Crystal record: NbFeB (Fmmm)

This crystal was derived from MoFeB (Fmmm; itself made from Mn2B by substitution) by replacing Mo by Nb.

We optimised the atoms and lattice with plane-wave PBE in VASP, keeping the symmetry. For comparison we relaxed it with the machine-learned potential PET-OMat-S.

Computing times, on virtual CPUs of a shared server
Method | k-points | One run
PBE (VASP) | 8×8×4 | 3 min on 8 CPUs
PET-OMat-S | n/a | under 1 s on 1 CPU
One run is the wall time to compute the 12-atom cell from scratch, at fixed geometry with those k-points, plus any analysis of its bands, orbitals and charges, which differs between methods.

A machine-learned potential finds that this structure, once disturbed, distorts and gains at least 59 meV per atom. The density of states is a broadened average over interpolated bands, and can be 20% or more from the value at the Fermi level itself. Bulk NbFeB was computed with one antiparallel order, which can lower its symmetry. At its relaxed geometry under PBE, the parallel order ends about 50 meV per magnetic atom higher, and no other order was tried.

The crystal is orthorhombic (Fmmm). Its 12-atom cell in POSCAR format:
NbFeB
1.0
-2.3574 0 -3.9278
2.3574 0 -3.9278
0 -7.449 0
B Fe Nb
4 4 4
Direct
0.5 0 0.75
0.5 0 0.25
0 0.5 0.25
0 0.5 0.75
0.1771 0.1771 0.5
0.8229 0.8229 0.5
0.6771 0.6771 0
0.3229 0.3229 0
0 0 0.8314
0 0 0.1686
0.5 0.5 0.3314
0.5 0.5 0.6686

Method | Formation energy (eV/atom) | Volume per atom (Å³) | Density of states within 0.4 eV of E_F (states/eV per atom)
PBE | −0.172 | 11.50 | 0.73
PET-OMat-S | −0.091 | 11.50 | n/a

It has no band gap in PBE, and the states at the Fermi level are mainly Fe d and Nb d.

At 0 K, PET-OMat-S finds it unstable, with imaginary vibration at the zone centre (down to 243i cm⁻¹).